Relaxed structures: Al2BN3

In Al2BN3, every Al atom was replaced by Sc or In. Each began in the structure of Al2BN3, and the atoms and the lattice relaxed within its symmetry.

Al2BN3 (P63mc), unstable to distortion according to a learned potential, relaxed in r2SCAN (VASP):
{"group": "P6_3mc", "cell": {"a": 2.949, "c": 14.293}, "sites": [["Al", "2b", "1/3", "2/3", 0.3382], ["Al", "2b", "1/3", "2/3", 0.6596], ["B", "2b", "1/3", "2/3", 0.0076], ["N", "2b", "1/3", "2/3", 0.1137], ["N", "2b", "1/3", "2/3", 0.4705], ["N", "2b", "1/3", "2/3", 0.7903]]}

In2BN3 (P63mc), unstable to distortion according to a learned potential, relaxed in PBEsol (VASP):
{"group": "P6_3mc", "cell": {"a": 3.238, "c": 16.178}, "sites": [["B", "2b", "1/3", "2/3", 0.0104], ["In", "2b", "1/3", "2/3", 0.3463], ["In", "2b", "1/3", "2/3", 0.6582], ["N", "2b", "1/3", "2/3", 0.1005], ["N", "2b", "1/3", "2/3", 0.4778], ["N", "2b", "1/3", "2/3", 0.7868]]}
